Relaxed structures: SrMg2SbBi

In SrMg2SbBi, a fraction x of the Mg atoms was replaced by Cd. Every composition used one cell of 10 atoms with 4 of these sites, and the atoms and the lattice relaxed.

SrMg2SbBi (Cm), relaxed in r2SCAN:
{"group": "Cm", "cell": {"a": 8.257, "b": 4.768, "c": 7.929, "beta": 90.0}, "sites": [["Bi", "2a", 0.3333, 0, 0.7451], ["Mg", "2a", 0.1667, 0.5, 0.6233], ["Mg", "2a", 0.3333, 0, 0.3705], ["Sb", "2a", 0.1667, 0.5, 0.2576], ["Sr", "2a", 0.5, 0.5, 0.0035]]}

SrMg2SbBi (Cm), relaxed in PBEsol:
{"group": "Cm", "cell": {"a": 8.214, "b": 4.744, "c": 7.818, "beta": 90.01}, "sites": [["Bi", "2a", 0.1667, 0.5, 0.2506], ["Mg", "2a", 0.1667, 0.5, 0.6307], ["Mg", "2a", 0.3333, 0, 0.3761], ["Sb", "2a", 0.3333, 0, 0.7466], ["Sr", "2a", 0, 0, 0.996]]}

Sr2Mg3CdSb2Bi2 (Cm), relaxed in PBEsol:
{"group": "Cm", "cell": {"a": 17.656, "b": 4.741, "c": 8.204, "beta": 117.65}, "sites": [["Bi", "2a", 0.1235, 0.5, 0.9558], ["Bi", "2a", 0.1258, 0, 0.4601], ["Cd", "2a", 0.3159, 0.5, 0.1501], ["Mg", "2a", 0.1882, 0.5, 0.3529], ["Mg", "2a", 0.1887, 0, 0.8574], ["Mg", "2a", 0.3144, 0, 0.6468], ["Sb", "2a", 0.374, 0.5, 0.5433], ["Sb", "2a", 0.3741, 0, 0.0382], ["Sr", "2a", 0.4963, 0, 0.4934], ["Sr", "2a", 0.499, 0.5, 0.002]]}

SrMgCdSbBi (Cm), relaxed in r2SCAN:
{"group": "Cm", "cell": {"a": 8.271, "b": 4.777, "c": 7.938, "beta": 90.01}, "sites": [["Bi", "2a", 0.3333, 0, 0.7488], ["Cd", "2a", 0.3333, 0, 0.3701], ["Mg", "2a", 0.1667, 0.5, 0.6227], ["Sb", "2a", 0.1667, 0.5, 0.2541], ["Sr", "2a", 0, 0, 0.0043]]}

SrMgCdSbBi (Cm), relaxed in PBEsol:
{"group": "Cm", "cell": {"a": 8.2, "b": 4.737, "c": 7.819, "beta": 90.01}, "sites": [["Bi", "2a", 0.1667, 0.5, 0.2478], ["Cd", "2a", 0.1667, 0.5, 0.6304], ["Mg", "2a", 0.3333, 0, 0.3774], ["Sb", "2a", 0.3334, 0, 0.7496], ["Sr", "2a", 0.5, 0.5, 0.9948]]}

Sr2MgCd3Sb2Bi2 (Cm), relaxed in PBEsol:
{"group": "Cm", "cell": {"a": 17.647, "b": 4.75, "c": 8.212, "beta": 117.72}, "sites": [["Bi", "2a", 0.1222, 0.5, 0.283], ["Bi", "2a", 0.1246, 0, 0.7966], ["Cd", "2a", 0.1843, 0, 0.5178], ["Cd", "2a", 0.3148, 0.5, 0.482], ["Cd", "2a", 0.3172, 0, 0.9846], ["Mg", "2a", 0.1916, 0.5, 0.0236], ["Sb", "2a", 0.374, 0, 0.7064], ["Sb", "2a", 0.3766, 0.5, 0.2117], ["Sr", "2a", 0.0004, 0.5, 0.5002], ["Sr", "2a", 0.4942, 0.5, 0.9943]]}

SrCd2SbBi (Cm), relaxed in r2SCAN:
{"group": "Cm", "cell": {"a": 8.318, "b": 4.806, "c": 7.941, "beta": 90.0}, "sites": [["Bi", "2a", 0.1666, 0.5, 0.2483], ["Cd", "2a", 0.1668, 0.5, 0.6331], ["Cd", "2a", 0.3331, 0, 0.3743], ["Sb", "2a", 0.3334, 0, 0.7492], ["Sr", "2a", 0, 0, 0.9951]]}

SrCd2SbBi (Cm), relaxed in PBEsol:
{"group": "Cm", "cell": {"a": 8.241, "b": 4.762, "c": 7.792, "beta": 90.02}, "sites": [["Bi", "2a", 0.1664, 0.5, 0.7544], ["Cd", "2a", 0.167, 0.5, 0.366], ["Cd", "2a", 0.333, 0, 0.6258], ["Sb", "2a", 0.3336, 0, 0.2483], ["Sr", "2a", 0.0001, 0, 0.0056]]}
